Zr2Ta3 (R-3m)

This crystal was derived from Zr2Ti3 (R-3m; itself made from Ti by substitution) by replacing Ti by Ta.

Method
The geometry is from PBEsol (VASP, 450 eV cutoff) under symmetry constraints. Values from the machine-learned potential PET-OMat-S follow a separate relaxation.

Computing times, on virtual CPUs of a shared server
Method | k-points | One run
PBEsol (VASP) | 10×10×10 | 4 min on 1 CPU
revTPSS (VASP) | 10×10×10 | 6.4 min on 2 CPUs
PET-OMat-S | n/a | under 1 s on 1 CPU
One run is the wall time to compute the 5-atom cell from scratch, at fixed geometry with those k-points, plus any analysis of its bands, orbitals and charges, which differs between methods.

The density of states is a broadened average over interpolated bands, and can be 20% or more from the value at the Fermi level itself.

Properties
Formation energy (eV/atom): PBEsol gives 0.123, PET-OMat-S gives 0.130
Volume per atom (Å³): PBEsol gives 19.12, PET-OMat-S gives 19.79
Bulk modulus (GPa): PET-OMat-S gives 133
Density of states at E_F (states/eV per atom): PBEsol gives 1.64

It has no band gap in PBEsol, and the states at the Fermi level are mainly Ta d and Zr d.

Stability
At 0 K, PET-OMat-S finds it unstable, with imaginary vibration in a supercell of 40 atoms (down to 38i cm⁻¹). In PBEsol it is unstable against its elements.

Structure
The crystal is trigonal (R-3m). Its primitive cell in extended XYZ format, in Å:
5
Lattice="2.3775 1.3726 4.882 -2.3775 1.3726 4.882 0 -2.7453 4.882" pbc="T T T"
Ta 0 0 5.846
Ta 0 0 0
Ta 0 0 8.8
Zr 0 0 11.655
Zr 0 0 2.991